Hexagonal LiSnAs from first principles

LiSnAs was modelled from LiBeAs (P63mc) by replacing Be by Sn.

Method
VASP relaxed the cell in r2SCAN, with PBE PAW potentials (Li_sv, As, Sn_d), a 520 eV cutoff, Gaussian smearing of 0.1 eV. A copy was also relaxed with PBEsol (VASP) and the machine-learned potential PET-MAD-S 1.6.

Computing times, on virtual CPUs of a shared AMD EPYC server
Method | k-points | One run
r2SCAN (VASP) | 11×11×6 | not given
r2SCAN (GPAW) | 11×11×6 | 2.1 min on 8 CPUs
PBEsol (VASP) | 11×11×6 | not given
r2SCAN+D3(BJ) (GPAW) | 11×11×6 | 4.2 min on 4 CPUs
TASK (VASP) | 11×11×6 | not given
HSE06 (VASP) | 6×6×3 | not given
HSE12 (VASP) | 6×6×3 | not given
PET-MAD-S 1.6 | n/a | under 1 s on 1 CPU
One run is the wall time to compute the 6-atom cell from scratch, at fixed geometry with those k-points, plus any analysis of its bands, orbitals and charges, which differs between methods.

The cell's proportions changed by 28% as it relaxed. A machine-learned potential finds that this structure, once disturbed, distorts and gains at least 93 meV per atom. The density of states is a broadened average over interpolated bands, and can be 20% or more from the value at the Fermi level itself.

Structure
{"space_group": "P63mc (No. 186)", "abc_angstrom": [4.957, 4.957, 6.468], "angles": [90, 90, 120], "sites": [["Li", "2a", 0, 0, 0.4457], ["Sn", "2b", 0.3333, 0.6667, 0.2216], ["As", "2b", 0.6667, 0.3333, 0.298]]}

Properties
Property | Method and value
Formation energy (eV/atom) | r2SCAN gives −0.212, PBEsol gives −0.234, PET-MAD-S 1.6 gives −0.186
Volume per atom (Å³) | r2SCAN gives 22.94, PBEsol gives 21.68, PET-MAD-S 1.6 gives 22.58
Density of states at E_F (states/eV per atom) | r2SCAN gives 0.23, PBEsol gives 0.28
Highest phonon at Γ (cm⁻¹) | PBEsol gives 267, PET-MAD-S 1.6 gives 275

It has no band gap in r2SCAN, and the states at the Fermi level are mainly Sn p and As p.

Stability
At 0 K, PBEsol finds almost no stiffness against one strain.